Relaxed structures: Mg2GeSiN4

In Mg2GeSiN4, one Si atom in 4 was replaced by B, Al or Sb. All runs used one cell of 32 atoms, in which the atoms and the lattice relaxed.

B substituting for Si in Mg2GeSiN4 (P21), 1 in 4, spin-polarized, relaxed in PBEsol (VASP):
32
Lattice="-5.3484 5.0203 0.0002 5.3563 5.0287 -0.0029 0.0245 5.0262 -6.5279" pbc="T T T"
N -0.186 9.317 -6.046
N -0.255 14.282 -5.931
Si -0.343 7.591 -5.778
Mg -2.14 10.017 -5.793
Mg 3.161 10.046 -5.771
Si -0.362 12.538 -5.737
N -2.024 7.105 -5.595
N -2.051 12.099 -5.612
N 0.509 7.145 -4.29
N 0.516 12.112 -4.27
Mg 0.43 5.008 -4.096
Ge -3.038 7.58 -4.106
Ge 2.32 7.59 -4.114
Mg 0.436 9.996 -4.114
N -2.958 9.425 -3.999
N 2.434 9.435 -3.961
N 3.013 6.915 -2.561
N -2.367 6.918 -2.527
Mg -0.393 2.529 -2.411
Ge -2.249 5.066 -2.368
Ge 3.034 5.063 -2.405
Mg -0.391 7.464 -2.413
N -0.508 9.573 -2.251
N -0.416 4.675 -2.14
N -3.296 4.521 -0.935
N 1.95 4.662 -0.921
B 0.389 5.061 -0.781
Mg 2.188 7.465 -0.781
Mg -3.184 7.583 -0.765
Si 0.386 10.042 -0.81
N 0.281 1.729 -0.625
N 0.283 6.638 -0.584

Al substituting for Si in Mg2GeSiN4 (P21), 1 in 4, spin-polarized, relaxed in PBEsol (VASP):
32
Lattice="-5.441 5.0943 0.0004 5.4395 5.0926 0.0019 0.0171 5.0919 -6.5581" pbc="T T T"
N -0.314 9.358 -5.871
N 5.177 9.448 -5.93
Mg -2.209 10.181 -5.773
Mg 3.23 10.151 -5.775
Si -0.372 12.792 -5.765
Si -0.383 7.636 -5.735
N -2.081 7.158 -5.61
N -2.062 12.284 -5.605
N 0.526 7.167 -4.285
N 0.521 12.307 -4.306
Mg 0.452 5.05 -4.107
Ge -3.105 7.686 -4.13
Ge 2.332 7.673 -4.126
Mg 0.421 10.186 -4.12
N -3.014 9.537 -3.99
N 2.364 9.528 -4.007
N -2.409 6.984 -2.576
N 3.037 6.981 -2.567
Ge -2.345 5.122 -2.454
Mg -0.436 2.517 -2.442
Ge 3.147 5.12 -2.424
Mg -0.432 7.627 -2.441
N -0.574 4.621 -2.342
N -0.471 9.765 -2.271
N 2.196 4.604 -0.941
N -3.348 4.653 -0.936
Al 0.402 5.105 -0.808
Mg -3.199 7.617 -0.772
Mg 2.233 7.63 -0.778
Si 0.395 10.213 -0.794
N 0.284 1.777 -0.6
N 0.285 6.96 -0.611

Sb substituting for Si in Mg2GeSiN4 (P21), 1 in 4, relaxed in PBEsol (VASP):
32
Lattice="-5.5152 5.1801 0.0086 5.4856 5.1486 0.047 -0.0188 5.1286 -6.5459" pbc="T T T"
N -0.408 9.47 -5.803
N 5.202 9.568 -5.845
Si -0.436 7.705 -5.701
Mg -2.304 10.305 -5.697
Mg 3.271 10.284 -5.661
Si -0.447 12.996 -5.661
N -2.147 7.247 -5.599
N -2.115 12.405 -5.499
N 0.481 7.237 -4.255
N 0.498 12.442 -4.265
Mg 0.448 5.123 -4.089
Ge 2.295 7.738 -4.069
Ge -3.177 7.772 -4.11
Mg 0.4 10.333 -4.097
N 2.298 9.603 -3.974
N -3.091 9.631 -3.917
N -2.443 7.034 -2.582
Mg -0.496 2.417 -2.473
N -0.733 4.491 -2.468
Ge -2.455 5.173 -2.49
N 2.973 7.017 -2.491
Mg -0.5 7.835 -2.452
Ge 3.191 5.162 -2.389
N -0.482 9.973 -2.239
N -3.408 4.788 -0.907
Sb 0.45 5.19 -0.905
N 2.422 4.484 -0.843
Mg -3.196 7.601 -0.731
Mg 2.248 7.827 -0.722
Si 0.365 10.387 -0.725
N 0.284 1.823 -0.582
N 0.235 7.246 -0.599
